Relaxed structures: Hf2Ti5IrSi8

One point defect at a time was put into Hf2Ti5IrSi8: Ti vacancy (site 1 of 5); Ti vacancy (site 3 of 5); Ti vacancy (site 4 of 5). The perfect cell has 32 atoms. Its lattice was held, and the atoms relaxed.

Hf2Ti5IrSi8 (Pm), relaxed in PBEsol:
{"group": "Pm", "cell": {"a": 6.4, "b": 3.722, "c": 10.004, "beta": 91.53}, "sites": [["Hf", "1a", 0.1846, 0, 0.0651], ["Hf", "1b", 0.815, 0.5, 0.4344], ["Ir", "1a", 0.6784, 0, 0.1889], ["Si", "1a", 0.0465, 0, 0.3213], ["Si", "1a", 0.0478, 0, 0.8185], ["Si", "1a", 0.5234, 0, 0.4258], ["Si", "1a", 0.5575, 0, 0.9252], ["Si", "1b", 0.4443, 0.5, 0.5753], ["Si", "1b", 0.4862, 0.5, 0.0785], ["Si", "1b", 0.9362, 0.5, 0.1779], ["Si", "1b", 0.9579, 0.5, 0.6804], ["Ti", "1a", 0.1676, 0, 0.5631], ["Ti", "1a", 0.674, 0, 0.6823], ["Ti", "1b", 0.3153, 0.5, 0.3114], ["Ti", "1b", 0.3323, 0.5, 0.8222], ["Ti", "1b", 0.833, 0.5, 0.9298]]}

A neutral Ti vacancy (site 1 of 5) in Hf2Ti5IrSi8 (Pm), 32-atom cell, relaxed in PBEsol:
31
Lattice="-6.3995 -3.722 0.0869 6.3995 -3.722 -0.0869 -0.1316 -3.722 10.003" pbc="T T T"
Hf -5.233 -3.732 0.739
Hf 1.167 -3.712 0.652
Si -3.301 -5.583 0.82
Si 3.076 -5.583 0.856
Si -0.383 -5.583 1.81
Ir 4.288 -3.704 1.803
Ir -2.112 -3.74 1.889
Si -0.442 -1.861 1.855
Si 0.408 -7.334 3.242
Ti -4.445 -5.583 3.178
Si 0.408 -3.832 3.242
Si 3.209 -3.826 4.077
Si -3.19 -3.618 4.164
Hf -1.3 -5.583 4.329
Hf 5.193 -5.583 4.279
Ti 1.004 -7.486 5.666
Si -3.594 -5.583 5.749
Si 2.74 -5.583 5.663
Ti 1.004 -3.68 5.666
Si -0.376 -9.305 6.828
Ti 4.217 -7.428 6.765
Si -0.374 -5.583 6.798
Ti -2.183 -7.46 6.852
Si 0.194 -7.441 8.198
Ti -4.377 -5.583 8.244
Ti 2.031 -5.583 8.187
Si 0.194 -3.726 8.198
Si 3.436 -7.466 9.223
Ti -1.192 -9.305 9.324
Si -2.963 -7.422 9.31
Ti -1.19 -5.583 9.357

A neutral Ti vacancy (site 3 of 5) in Hf2Ti5IrSi8 (Pm), 32-atom cell, relaxed in PBEsol:
31
Lattice="-6.3995 -3.722 0.0869 6.3995 -3.722 -0.0869 -0.1316 -3.722 10.003" pbc="T T T"
Si 3.173 -5.583 0.689
Hf 1.199 -3.742 0.672
Si -3.258 -5.583 0.81
Hf -5.2 -3.702 0.758
Si -0.45 -5.583 1.774
Si -0.447 -1.861 1.769
Ir 4.31 -3.726 1.901
Ir -2.089 -3.718 1.988
Ti 1.982 -5.583 3.052
Si 0.239 -7.441 3.215
Ti -4.433 -5.583 3.166
Si 0.239 -3.725 3.215
Si 3.282 -3.746 4.235
Hf 5.167 -5.583 4.295
Si -3.117 -3.698 4.321
Hf -1.249 -5.583 4.379
Ti 0.992 -7.468 5.606
Ti 0.992 -3.698 5.606
Si -3.632 -5.583 5.807
Si 2.726 -5.583 5.835
Ti -2.121 -7.411 6.833
Si -0.283 -5.583 6.807
Ti -2.121 -3.755 6.833
Si -0.348 -9.305 6.861
Si 0.283 -7.402 8.189
Si 0.283 -3.764 8.189
Ti -4.38 -5.583 8.278
Si 3.287 -7.322 9.089
Si -3.113 -7.566 9.176
Ti -1.208 -9.305 9.299
Ti -1.223 -5.583 9.291

A neutral Ti vacancy (site 4 of 5) in Hf2Ti5IrSi8 (Pm), 32-atom cell, relaxed in PBEsol:
31
Lattice="-6.3995 -3.722 0.0869 6.3995 -3.722 -0.0869 -0.1316 -3.722 10.003" pbc="T T T"
Si 3.111 -5.583 0.7
Hf -5.193 -3.71 0.739
Hf 1.207 -3.734 0.652
Si -3.276 -5.583 0.832
Si -0.531 -5.583 1.636
Ir 4.275 -3.73 1.832
Si -0.439 -1.861 1.772
Ir -2.125 -3.714 1.919
Ti 1.967 -5.583 3.1
Si 0.221 -7.413 3.191
Ti -4.457 -5.583 3.158
Si 0.221 -3.753 3.191
Si 3.283 -3.725 4.215
Hf 5.16 -5.583 4.269
Si -3.117 -3.719 4.302
Hf -1.247 -5.583 4.374
Ti 1.001 -7.461 5.615
Ti 1.001 -3.705 5.615
Si 2.776 -5.583 5.737
Si -3.646 -5.583 5.805
Si -0.395 -9.305 6.83
Ti -2.165 -7.398 6.837
Si -0.291 -5.583 6.835
Ti -2.165 -3.768 6.837
Si 0.138 -7.501 8.237
Ti 2.061 -5.583 8.208
Si 0.138 -3.665 8.237
Ti -4.36 -5.583 8.298
Si 3.555 -7.38 9.228
Si -2.845 -7.509 9.315
Ti -1.179 -5.583 9.299
